Relaxed structures: CaZn3Al

In CaZn3Al, one Zn atom in 15 (4-fold site) was replaced by Ni or In. All runs used one cell of 25 atoms, in which the atoms and the lattice relaxed.

CaZn3Al (I4mm), relaxed in r2SCAN:
{"group": "I4mm", "cell": {"a": 4.208, "c": 10.751}, "sites": [["Al", "2a", 0, 0, 0.3789], ["Ca", "2a", 0, 0, 0.0011], ["Zn", "2a", 0, 0, 0.6123], ["Zn", "4b", 0, 0.5, 0.2446]]}

CaZn3Al (I4mm), relaxed in PBEsol:
{"group": "I4mm", "cell": {"a": 4.162, "c": 10.757}, "sites": [["Al", "2a", 0, 0, 0.3804], ["Ca", "2a", 0, 0, 0.0011], ["Zn", "2a", 0, 0, 0.6119], ["Zn", "4b", 0, 0.5, 0.2441]]}

CaZn3Al (I4mm), relaxed in r2SCAN+rVV10:
{"group": "I4mm", "cell": {"a": 4.187, "c": 10.726}, "sites": [["Al", "2a", 0, 0, 0.3793], ["Ca", "2a", 0, 0, 0.0012], ["Zn", "2a", 0, 0, 0.6123], ["Zn", "4b", 0, 0.5, 0.2444]]}

CaZn3Al (I4mm), relaxed in HSE06:
{"group": "I4mm", "cell": {"a": 4.252, "c": 10.956}, "sites": [["Al", "2a", 0, 0, 0.3798], ["Ca", "2a", 0, 0, 0.9994], ["Zn", "2a", 0, 0, 0.6109], ["Zn", "4b", 0, 0.5, 0.2457]]}

CaZn3Al (I4mm), relaxed in HSEsol:
{"group": "I4mm", "cell": {"a": 4.195, "c": 10.839}, "sites": [["Al", "2a", 0, 0, 0.3801], ["Ca", "2a", 0, 0, 0.0001], ["Zn", "2a", 0, 0, 0.6116], ["Zn", "4b", 0, 0.5, 0.2449]]}

Ni substituting for Zn (4-fold site) in CaZn3Al (I4mm), 1 in 15, relaxed in r2SCAN:
25
Lattice="-2.1438 6.3885 5.2285 -6.3293 -2.096 5.2285 6.3293 2.096 5.2285" pbc="T T T"
Ca 0.014 0.005 0.099
Zn 0.244 2.062 2.624
Zn -2.113 0.01 2.698
Ca -2.122 2.227 5.097
Ca 2.089 2.111 5.327
Al -3.946 -0.003 6.4
Al -0.281 0.023 6.4
Al -0.02 4.252 6.466
Al -4.315 4.193 6.688
Al 4.274 4.312 6.688
Ni -2.113 0.01 7.903
Zn -4.056 1.956 7.927
Zn -0.134 2.067 7.854
Zn -2.093 4.066 7.929
Zn 2.052 4.438 7.929
Zn 0.093 6.438 7.854
Zn -6.35 2.156 9.105
Zn 2.032 2.202 9.16
Zn -2.073 6.302 9.16
Zn -2.072 1.95 9.404
Zn 2.031 6.554 9.404
Ca -4.248 4.182 10.326
Ca -0.02 4.252 10.51
Zn -0.285 6.443 13.081
Zn -2.315 4.452 13.155

Ni substituting for Zn (4-fold site) in CaZn3Al (I4mm), 1 in 15, relaxed in PBEsol:
25
Lattice="-2.1596 6.3804 5.182 -6.2532 -2.0522 5.182 6.2532 2.0522 5.182" pbc="T T T"
Zn 0.344 2.03 2.594
Zn -2.092 0.022 2.729
Ca -2.121 2.295 5.001
Ca 2.052 2.099 5.338
Ca -2.143 6.378 5.338
Al -3.805 0.014 6.239
Al -0.378 0.031 6.239
Al -0.045 4.239 6.368
Al -4.337 4.168 6.723
Al 4.247 4.309 6.723
Zn -0.208 2.027 7.746
Zn 0.118 6.45 7.746
Ni -2.092 0.022 7.877
Zn -3.953 1.9 7.866
Zn -2.076 3.973 7.868
Zn 1.986 4.504 7.868
Zn -6.298 2.186 8.928
Zn 1.937 2.244 9.013
Zn -2.027 6.234 9.013
Zn -2.031 1.929 9.421
Zn 1.941 6.548 9.421
Ca -4.222 4.13 10.183
Ca -0.045 4.239 10.436
Zn -2.391 4.525 13.048
Zn -0.435 6.448 12.958

Ni substituting for Zn (4-fold site) in CaZn3Al (I4mm), 1 in 15, relaxed in r2SCAN+rVV10:
25
Lattice="-2.1383 6.362 5.2148 -6.2928 -2.0805 5.2148 6.2928 2.0805 5.2148" pbc="T T T"
Ca 0.014 0.005 0.105
Zn 0.256 2.051 2.618
Zn -2.102 0.012 2.697
Ca -2.113 2.228 5.075
Ca 2.075 2.1 5.32
Al -3.912 0.001 6.367
Al -0.292 0.023 6.367
Al -0.024 4.233 6.44
Al -4.3 4.172 6.68
Al 4.251 4.295 6.68
Zn -0.143 2.053 7.83
Zn 0.094 6.414 7.83
Ni -2.102 0.012 7.891
Zn -4.026 1.941 7.91
Zn -2.083 4.039 7.911
Zn 2.034 4.428 7.911
Zn -6.317 2.153 9.07
Zn 2.012 2.197 9.128
Zn -2.061 6.27 9.128
Zn -2.057 1.943 9.394
Zn 2.008 6.524 9.394
Ca -4.229 4.158 10.289
Ca -0.024 4.233 10.484
Zn -0.305 6.416 13.048
Zn -2.316 4.445 13.125

Ni substituting for Zn (4-fold site) in CaZn3Al (I4mm), 1 in 15, relaxed in HSE06:
25
Lattice="-2.2511 6.5567 5.255 -6.3392 -2.0483 5.255 6.3392 2.0483 5.255" pbc="T T T"
Zn 0.405 2.044 2.587
Zn -2.127 0.041 2.811
Ca -2.206 2.425 5.048
Ca 2.064 2.149 5.427
Ca -2.23 6.538 5.427
Al -3.726 0.003 6.325
Al -0.527 0.079 6.325
Al -0.083 4.344 6.366
Al -4.458 4.297 6.897
Al 4.293 4.391 6.897
Zn -0.21 2.123 7.817
Zn 0.045 6.565 7.817
Zn -3.961 1.947 7.952
Zn -2.098 4.101 7.961
Zn 1.932 4.586 7.961
Ni -2.127 0.041 8.053
Zn -6.422 2.295 8.918
Zn 1.92 2.29 9.188
Zn -2.086 6.397 9.188
Zn -2.024 2.002 9.598
Zn 1.858 6.685 9.598
Ca -4.299 4.214 10.304
Ca -0.083 4.344 10.632
Zn -0.571 6.643 13.097
Zn -2.544 4.692 13.207

Ni substituting for Zn (4-fold site) in CaZn3Al (I4mm), 1 in 15, relaxed in HSEsol:
25
Lattice="-2.2336 6.4887 5.1692 -6.2681 -2.0194 5.1692 6.2681 2.0194 5.1692" pbc="T T T"
Zn 0.436 2.021 2.555
Zn -2.104 0.043 2.848
Ca -2.189 2.435 4.964
Ca 2.042 2.127 5.367
Ca -2.215 6.468 5.367
Al -3.671 0.019 6.16
Al -0.537 0.067 6.16
Al -0.087 4.297 6.296
Al -4.435 4.262 6.816
Al 4.262 4.333 6.816
Zn -0.255 2.055 7.678
Zn 0.082 6.54 7.678
Zn -3.914 1.913 7.823
Zn -2.097 3.998 7.844
Zn 1.924 4.596 7.844
Ni -2.104 0.043 7.906
Zn -6.355 2.278 8.747
Zn 1.859 2.303 8.976
Zn -2.032 6.292 8.976
Zn -2.006 1.958 9.464
Zn 1.833 6.637 9.464
Ca -4.252 4.14 10.133
Ca -0.087 4.297 10.445
Zn -0.609 6.574 12.893
Zn -2.527 4.662 12.992

In substituting for Zn (4-fold site) in CaZn3Al (I4mm), 1 in 15, relaxed in r2SCAN:
25
Lattice="-2.1148 6.3356 5.4341 -6.3458 -2.1123 5.4341 6.3458 2.1123 5.4341" pbc="T T T"
Zn -2.115 0 2.763
Zn -0.003 2.138 2.799
Zn 0.002 0.015 4.183
Ca -2.107 2.099 5.406
Ca 2.127 2.132 5.459
Ca -2.126 6.316 5.459
Al -4.343 0.008 6.679
Al -4.24 4.202 6.765
Al 0 4.224 6.767
Al 4.24 4.246 6.765
In -2.115 0 8.219
Zn -4.269 2.108 8.226
Zn 0.014 2.106 8.198
Zn -2.124 4.241 8.192
Zn 2.125 4.207 8.192
Zn -0.014 6.341 8.198
Zn 2.113 2.097 9.617
Zn -6.345 2.111 9.689
Zn -2.118 2.227 9.697
Zn 2.118 6.221 9.697
Ca -4.238 4.237 10.84
Ca 0 4.224 10.815
Al -2.002 6.327 12.113
Zn -2.076 4.227 13.66
Zn 0.003 6.31 13.667

In substituting for Zn (4-fold site) in CaZn3Al (I4mm), 1 in 15, relaxed in PBEsol:
25
Lattice="-2.093 6.2722 5.4249 -6.2825 -2.0919 5.4249 6.2825 2.0919 5.4249" pbc="T T T"
Zn -2.094 0 2.762
Zn -0.011 2.115 2.808
Zn -0.002 0.013 4.185
Ca -2.086 2.074 5.408
Ca 2.107 2.113 5.442
Ca -2.106 6.25 5.442
Al -4.312 0.01 6.662
Al -4.202 4.162 6.731
Al 0.001 4.182 6.743
Al 4.204 4.201 6.731
In -2.094 0 8.203
Zn -4.226 2.096 8.218
Zn 0.018 2.086 8.191
Zn -2.109 4.206 8.175
Zn 2.11 4.157 8.175
Zn -0.017 6.277 8.191
Zn 2.096 2.078 9.61
Zn -6.282 2.09 9.679
Zn -2.096 2.212 9.674
Zn 2.097 6.152 9.674
Ca -4.195 4.197 10.833
Ca 0.001 4.182 10.792
Al -1.969 6.261 12.087
Zn -2.055 4.176 13.643
Zn 0.013 6.248 13.657

In substituting for Zn (4-fold site) in CaZn3Al (I4mm), 1 in 15, relaxed in r2SCAN+rVV10:
25
Lattice="-2.104 6.3029 5.4197 -6.3142 -2.1018 5.4197 6.3142 2.1018 5.4197" pbc="T T T"
Zn -2.105 0 2.758
Zn -0.004 2.126 2.796
Zn 0.001 0.014 4.173
Ca -2.096 2.087 5.393
Ca 2.117 2.121 5.441
Ca -2.116 6.283 5.441
Al -4.325 0.009 6.659
Al -4.22 4.181 6.742
Al 0 4.202 6.746
Al 4.221 4.224 6.742
In -2.105 0 8.197
Zn -4.247 2.1 8.207
Zn 0.015 2.095 8.179
Zn -2.115 4.22 8.17
Zn 2.116 4.184 8.17
Zn -0.014 6.309 8.179
Zn 2.103 2.087 9.593
Zn -6.314 2.1 9.664
Zn -2.107 2.216 9.67
Zn 2.107 6.188 9.67
Ca -4.217 4.215 10.813
Ca 0 4.202 10.783
Al -1.989 6.293 12.079
Zn -2.067 4.203 13.627
Zn 0.005 6.278 13.635

In substituting for Zn (4-fold site) in CaZn3Al (I4mm), 1 in 15, relaxed in HSE06:
25
Lattice="-2.1347 6.3993 5.5311 -6.4051 -2.1335 5.5311 6.4051 2.1335 5.5311" pbc="T T T"
Zn -2.135 0 2.798
Zn -0.001 2.155 2.834
Zn 0.002 0.013 4.274
Ca -2.128 2.12 5.524
Ca 2.149 2.149 5.566
Ca -2.149 6.383 5.566
Al -4.371 0.004 6.796
Al -4.276 4.243 6.876
Al 0 4.266 6.872
Al 4.277 4.29 6.876
Zn 0.014 2.134 8.333
Zn -2.141 4.277 8.328
Zn 2.141 4.255 8.328
Zn -0.013 6.399 8.333
In -2.135 0 8.359
Zn -4.307 2.129 8.359
Zn 2.133 2.12 9.806
Zn -6.405 2.133 9.871
Zn -2.138 2.24 9.881
Zn 2.138 6.293 9.881
Ca 0 4.266 11.038
Ca -4.277 4.279 11.055
Al -2.034 6.395 12.327
Zn -2.098 4.27 13.89
Zn 0.001 6.377 13.897

In substituting for Zn (4-fold site) in CaZn3Al (I4mm), 1 in 15, relaxed in HSEsol:
25
Lattice="-2.1053 6.3097 5.4731 -6.3201 -2.1046 5.4731 6.3201 2.1046 5.4731" pbc="T T T"
Zn -2.107 0 2.78
Zn -0.002 2.125 2.818
Zn 0.001 0.011 4.224
Ca -2.099 2.089 5.462
Ca 2.121 2.122 5.498
Ca -2.119 6.292 5.498
Al -4.321 0.008 6.721
Al -4.224 4.184 6.797
Al 0.001 4.207 6.801
Al 4.226 4.23 6.797
Zn -2.117 4.219 8.246
Zn 2.119 4.194 8.246
In -2.107 0 8.272
Zn -4.247 2.102 8.284
Zn 0.015 2.1 8.256
Zn -0.013 6.314 8.256
Zn 2.106 2.093 9.697
Zn -6.319 2.102 9.764
Zn -2.107 2.21 9.769
Zn 2.108 6.204 9.769
Ca -4.22 4.22 10.935
Ca 0.001 4.207 10.906
Al -1.998 6.301 12.194
Zn -2.071 4.206 13.757
Zn 0.003 6.289 13.764
